Relaxed structures: K2SnGeCl6

Hydrostatic pressure was applied to K2SnGeCl6. The atoms and the lattice relaxed at each pressure.

K2SnGeCl6 (P4/mmm), unstable to distortion according to a learned potential, relaxed in PBEsol (VASP):
{"group": "P4/mmm", "cell": {"a": 5.331, "c": 10.667}, "sites": [["Cl", "2e", 0, 0.5, 0.5], ["Cl", "2f", 0, 0.5, 0], ["Cl", "2g", 0, 0, 0.24], ["Ge", "1a", 0, 0, 0], ["K", "2h", 0.5, 0.5, 0.2293], ["Sn", "1b", 0, 0, 0.5]]}

K2SnGeCl6 (P4/mmm), at 2 GPa, relaxed in PBEsol (VASP):
{"group": "P4/mmm", "cell": {"a": 5.22, "c": 10.433}, "sites": [["Cl", "2e", 0, 0.5, 0.5], ["Cl", "2f", 0, 0.5, 0], ["Cl", "2g", 0, 0, 0.2411], ["Ge", "1a", 0, 0, 0], ["K", "2h", 0.5, 0.5, 0.2327], ["Sn", "1b", 0, 0, 0.5]]}

K2SnGeCl6 (P4/mmm), at 4 GPa, relaxed in PBEsol (VASP):
{"group": "P4/mmm", "cell": {"a": 5.133, "c": 10.25}, "sites": [["Cl", "2e", 0, 0.5, 0.5], ["Cl", "2f", 0, 0.5, 0], ["Cl", "2g", 0, 0, 0.2416], ["Ge", "1a", 0, 0, 0], ["K", "2h", 0.5, 0.5, 0.2347], ["Sn", "1b", 0, 0, 0.5]]}

K2SnGeCl6 (P4/mmm), at 6 GPa, relaxed in PBEsol (VASP):
{"group": "P4/mmm", "cell": {"a": 5.061, "c": 10.099}, "sites": [["Cl", "2e", 0, 0.5, 0.5], ["Cl", "2f", 0, 0.5, 0], ["Cl", "2g", 0, 0, 0.242], ["Ge", "1a", 0, 0, 0], ["K", "2h", 0.5, 0.5, 0.2361], ["Sn", "1b", 0, 0, 0.5]]}

K2SnGeCl6 (P4/mmm), at 8 GPa, relaxed in PBEsol (VASP):
{"group": "P4/mmm", "cell": {"a": 5.0, "c": 9.971}, "sites": [["Cl", "2e", 0, 0.5, 0.5], ["Cl", "2f", 0, 0.5, 0], ["Cl", "2g", 0, 0, 0.2422], ["Ge", "1a", 0, 0, 0], ["K", "2h", 0.5, 0.5, 0.2373], ["Sn", "1b", 0, 0, 0.5]]}
